Computed properties of NbW3Te8 (Pm)

The starting structure is that of WTe2 (Pmn2_1), with 1/4 of the W replaced by Nb in one ordered arrangement.

The geometry is from PBE+D3(BJ) (420 eV cutoff) under symmetry constraints.

Computing times, on virtual CPUs of a shared Intel Xeon (Granite Rapids) server
Method | k-points | One run
PBE+D3(BJ) | 5×9×2 | 5.6 min on 1 CPU
r2SCAN+D3(BJ)-ATM | 5×9×2 | 6 min on 1 CPU
One run is the wall time to compute the 12-atom cell from scratch, at fixed geometry with those k-points, plus any analysis of its bands, orbitals and charges, which differs between methods.

The density of states is a broadened average over interpolated bands, and can be 20% or more from the value at the Fermi level itself.

Method | Formation energy (eV/atom) | Volume per atom (Å³) | Density of states within 0.4 eV of E_F (states/eV per atom)
PBE+D3(BJ) | −0.172 | 24.61 | 0.31

It has no band gap in PBE+D3(BJ), and the states at the Fermi level are mainly Te p and W d.

The crystal is monoclinic (Pm). Its primitive cell in POSCAR format:
NbW3Te8
1.0
-6.3659 0 -0.2098
0 -3.5025 0
0.501 0 13.2597
Nb Te W
1 8 3
Direct
0.0682 0.5 0.5146
0.1626 0.5 0.9014
0.7968 0 0.3979
0.3132 0.5 0.3505
0.6549 0 0.8496
0.1924 0 0.6674
0.8498 0.5 0.1648
0.3419 0 0.1132
0.6884 0.5 0.6155
0.931 0 0.016
0.5739 0.5 0.9983
0.4269 0 0.5015